Relaxed structures: Rb4CuAu3O8

Hydrostatic pressure was applied to Rb4CuAu3O8. The atoms and the lattice relaxed at each pressure.

Rb4CuAu3O8 (Cm), relaxed in PBEsol (VASP):
{"group": "Cm", "cell": {"a": 9.533, "b": 11.795, "c": 6.45, "beta": 111.72}, "sites": [["Au", "2a", 0.3766, 0.5, 0.0067], ["Au", "4b", 0.3735, 0.2436, 0.9943], ["Cu", "2a", 0.3755, 0, 0.0019], ["O", "4b", 0.3206, 0.375, 0.7808], ["O", "4b", 0.322, 0.1109, 0.7872], ["O", "4b", 0.4267, 0.1146, 0.2087], ["O", "4b", 0.4297, 0.3693, 0.2211], ["Rb", "2a", 0.0261, 0, 0.6083], ["Rb", "2a", 0.0285, 0.5, 0.6093], ["Rb", "4b", 0.2242, 0.2462, 0.3949]]}

Rb4CuAu3O8 (Cm), relaxed in r2SCAN (VASP):
{"group": "Cm", "cell": {"a": 9.426, "b": 11.82, "c": 6.534, "beta": 111.17}, "sites": [["Au", "2a", 0.3765, 0.5, 0.0066], ["Au", "4b", 0.3735, 0.2434, 0.9944], ["Cu", "2a", 0.3755, 0, 0.002], ["O", "4b", 0.3212, 0.375, 0.783], ["O", "4b", 0.3227, 0.1106, 0.79], ["O", "4b", 0.4262, 0.1143, 0.2061], ["O", "4b", 0.4289, 0.3692, 0.2189], ["Rb", "2a", 0.0247, 0, 0.6046], ["Rb", "2a", 0.0281, 0.5, 0.6058], ["Rb", "4b", 0.2251, 0.246, 0.3982]]}

Rb4CuAu3O8 (Cm), at 0.5 GPa, relaxed in HSE06 (VASP):
{"group": "Cm", "cell": {"a": 9.435, "b": 11.732, "c": 6.549, "beta": 111.14}, "sites": [["Au", "2a", 0.3763, 0.5, 0.0059], ["Au", "4b", 0.3737, 0.2435, 0.9951], ["Cu", "2a", 0.3755, 0, 0.0017], ["O", "4b", 0.3216, 0.3748, 0.7854], ["O", "4b", 0.3232, 0.1112, 0.7922], ["O", "4b", 0.4258, 0.1145, 0.2042], ["O", "4b", 0.4285, 0.3696, 0.2163], ["Rb", "2a", 0.0247, 0, 0.6032], ["Rb", "2a", 0.027, 0.5, 0.6032], ["Rb", "4b", 0.2254, 0.2465, 0.3997]]}

Rb4CuAu3O8 (Cm), at 0.5 GPa, relaxed in PBEsol (VASP):
{"group": "Cm", "cell": {"a": 9.319, "b": 11.782, "c": 6.438, "beta": 111.25}, "sites": [["Au", "2a", 0.3764, 0.5, 0.0069], ["Au", "4b", 0.3735, 0.2436, 0.9941], ["Cu", "2a", 0.3758, 0, 0.0022], ["O", "4b", 0.3205, 0.3751, 0.7811], ["O", "4b", 0.3222, 0.1109, 0.7876], ["O", "4b", 0.427, 0.1147, 0.2084], ["O", "4b", 0.4293, 0.3692, 0.2208], ["Rb", "2a", 0.0249, 0, 0.6051], ["Rb", "2a", 0.0281, 0.5, 0.606], ["Rb", "4b", 0.225, 0.2461, 0.3979]]}

Rb4CuAu3O8 (Cm), at 0.5 GPa, relaxed in r2SCAN (VASP):
{"group": "Cm", "cell": {"a": 9.202, "b": 11.81, "c": 6.526, "beta": 110.66}, "sites": [["Au", "2a", 0.3736, 0, 0.9932], ["Au", "4b", 0.3765, 0.2566, 0.0057], ["Cu", "2a", 0.3742, 0.5, 0.9978], ["O", "4b", 0.3215, 0.1308, 0.7817], ["O", "4b", 0.3236, 0.3857, 0.7943], ["O", "4b", 0.4272, 0.3894, 0.2094], ["O", "4b", 0.4287, 0.125, 0.2164], ["Rb", "2a", 0.2224, 0.5, 0.3981], ["Rb", "2a", 0.2266, 0, 0.3993], ["Rb", "4b", 0.0241, 0.2459, 0.5983]]}

Rb4CuAu3O8 (Cm), at 1 GPa, relaxed in HSE06 (VASP):
{"group": "Cm", "cell": {"a": 9.23, "b": 11.72, "c": 6.539, "beta": 110.71}, "sites": [["Au", "2a", 0.3743, 0, 0.994], ["Au", "4b", 0.3763, 0.2565, 0.005], ["Cu", "2a", 0.3738, 0.5, 0.9981], ["O", "4b", 0.3222, 0.1305, 0.784], ["O", "4b", 0.3235, 0.3854, 0.796], ["O", "4b", 0.4263, 0.3888, 0.2074], ["O", "4b", 0.4288, 0.1252, 0.2142], ["Rb", "2a", 0.2235, 0.5, 0.4001], ["Rb", "2a", 0.2264, 0, 0.3996], ["Rb", "4b", 0.0239, 0.2463, 0.5975]]}

Rb4CuAu3O8 (Cm), at 1 GPa, relaxed in PBEsol (VASP):
{"group": "Cm", "cell": {"a": 9.107, "b": 11.773, "c": 6.431, "beta": 110.78}, "sites": [["Au", "2a", 0.3764, 0.5, 0.0071], ["Au", "4b", 0.3734, 0.2436, 0.994], ["Cu", "2a", 0.376, 0, 0.0025], ["O", "4b", 0.3206, 0.3751, 0.7817], ["O", "4b", 0.3223, 0.1108, 0.7882], ["O", "4b", 0.4271, 0.1148, 0.208], ["O", "4b", 0.429, 0.3692, 0.2201], ["Rb", "2a", 0.0236, 0, 0.6013], ["Rb", "2a", 0.0274, 0.5, 0.6023], ["Rb", "4b", 0.2259, 0.2461, 0.4014]]}

Rb4CuAu3O8 (Cm), at 1 GPa, relaxed in r2SCAN (VASP):
{"group": "Cm", "cell": {"a": 8.971, "b": 11.803, "c": 6.525, "beta": 110.16}, "sites": [["Au", "2a", 0.3743, 0, 0.9932], ["Au", "4b", 0.3765, 0.2566, 0.0058], ["Cu", "2a", 0.3732, 0.5, 0.9974], ["O", "4b", 0.3225, 0.1308, 0.7827], ["O", "4b", 0.3229, 0.3856, 0.7949], ["O", "4b", 0.4263, 0.3895, 0.2084], ["O", "4b", 0.4292, 0.125, 0.2156], ["Rb", "2a", 0.2233, 0.5, 0.4029], ["Rb", "2a", 0.2281, 0, 0.4032], ["Rb", "4b", 0.0231, 0.2457, 0.5942]]}

Rb4CuAu3O8 (Cm), at 1.5 GPa, relaxed in HSE06 (VASP):
{"group": "Cm", "cell": {"a": 9.032, "b": 11.711, "c": 6.532, "beta": 110.26}, "sites": [["Au", "2a", 0.3742, 0, 0.9939], ["Au", "4b", 0.3763, 0.2565, 0.0051], ["Cu", "2a", 0.3738, 0.5, 0.9978], ["O", "4b", 0.3223, 0.1305, 0.7846], ["O", "4b", 0.3236, 0.3853, 0.7964], ["O", "4b", 0.4263, 0.3889, 0.2068], ["O", "4b", 0.4286, 0.1252, 0.2138], ["Rb", "2a", 0.224, 0.5, 0.4033], ["Rb", "2a", 0.2276, 0, 0.4031], ["Rb", "4b", 0.0231, 0.2463, 0.5943]]}

Rb4CuAu3O8 (Cm), at 1.5 GPa, relaxed in PBEsol (VASP):
{"group": "Cm", "cell": {"a": 8.898, "b": 11.766, "c": 6.429, "beta": 110.31}, "sites": [["Au", "2a", 0.3743, 0, 0.9928], ["Au", "4b", 0.3766, 0.2564, 0.0061], ["Cu", "2a", 0.3733, 0.5, 0.9973], ["O", "4b", 0.3221, 0.1308, 0.7806], ["O", "4b", 0.3221, 0.3851, 0.7925], ["O", "4b", 0.427, 0.3892, 0.211], ["O", "4b", 0.4297, 0.1249, 0.2176], ["Rb", "2a", 0.2232, 0.5, 0.402], ["Rb", "2a", 0.2278, 0, 0.4023], ["Rb", "4b", 0.0232, 0.2458, 0.5949]]}

Rb4CuAu3O8 (Cm), at 1.5 GPa, relaxed in r2SCAN (VASP):
{"group": "Cm", "cell": {"a": 8.737, "b": 11.799, "c": 6.528, "beta": 109.62}, "sites": [["Au", "2a", 0.3745, 0, 0.9934], ["Au", "4b", 0.3766, 0.2566, 0.0058], ["Cu", "2a", 0.373, 0.5, 0.9971], ["O", "4b", 0.3229, 0.3855, 0.7956], ["O", "4b", 0.3231, 0.1307, 0.7839], ["O", "4b", 0.4259, 0.3895, 0.2072], ["O", "4b", 0.4289, 0.1251, 0.2147], ["Rb", "2a", 0.2242, 0.5, 0.4076], ["Rb", "2a", 0.2296, 0, 0.408], ["Rb", "4b", 0.022, 0.2456, 0.5898]]}

Rb4CuAu3O8 (Cm), at 2 GPa, relaxed in HSE06 (VASP):
{"group": "Cm", "cell": {"a": 8.838, "b": 11.704, "c": 6.529, "beta": 109.83}, "sites": [["Au", "2a", 0.3741, 0, 0.9939], ["Au", "4b", 0.3764, 0.2565, 0.0052], ["Cu", "2a", 0.3738, 0.5, 0.9976], ["O", "4b", 0.3225, 0.1305, 0.7853], ["O", "4b", 0.3238, 0.3853, 0.7968], ["O", "4b", 0.4261, 0.3889, 0.2061], ["O", "4b", 0.4284, 0.1252, 0.2132], ["Rb", "2a", 0.2245, 0.5, 0.4066], ["Rb", "2a", 0.2287, 0, 0.4067], ["Rb", "4b", 0.0223, 0.2462, 0.5911]]}

Rb4CuAu3O8 (Cm), at 2 GPa, relaxed in PBEsol (VASP):
{"group": "Cm", "cell": {"a": 8.678, "b": 11.764, "c": 6.431, "beta": 109.78}, "sites": [["Au", "2a", 0.374, 0, 0.993], ["Au", "4b", 0.3766, 0.2564, 0.0061], ["Cu", "2a", 0.3735, 0.5, 0.997], ["O", "4b", 0.3221, 0.1307, 0.7818], ["O", "4b", 0.3226, 0.385, 0.7933], ["O", "4b", 0.427, 0.3892, 0.2098], ["O", "4b", 0.4292, 0.1249, 0.2166], ["Rb", "2a", 0.2241, 0.5, 0.4062], ["Rb", "2a", 0.2293, 0, 0.4072], ["Rb", "4b", 0.0221, 0.2459, 0.5907]]}

Rb4CuAu3O8 (Cm), at 2 GPa, relaxed in r2SCAN (VASP):
{"group": "Cm", "cell": {"a": 8.493, "b": 11.799, "c": 6.534, "beta": 108.99}, "sites": [["Au", "2a", 0.3742, 0, 0.9935], ["Au", "4b", 0.3765, 0.2566, 0.0057], ["Cu", "2a", 0.3736, 0.5, 0.9971], ["O", "4b", 0.3233, 0.1306, 0.7852], ["O", "4b", 0.3235, 0.3855, 0.7966], ["O", "4b", 0.4259, 0.3894, 0.2059], ["O", "4b", 0.4282, 0.1252, 0.2134], ["Rb", "2a", 0.2248, 0.5, 0.4123], ["Rb", "2a", 0.2312, 0, 0.4135], ["Rb", "4b", 0.0208, 0.2456, 0.585]]}
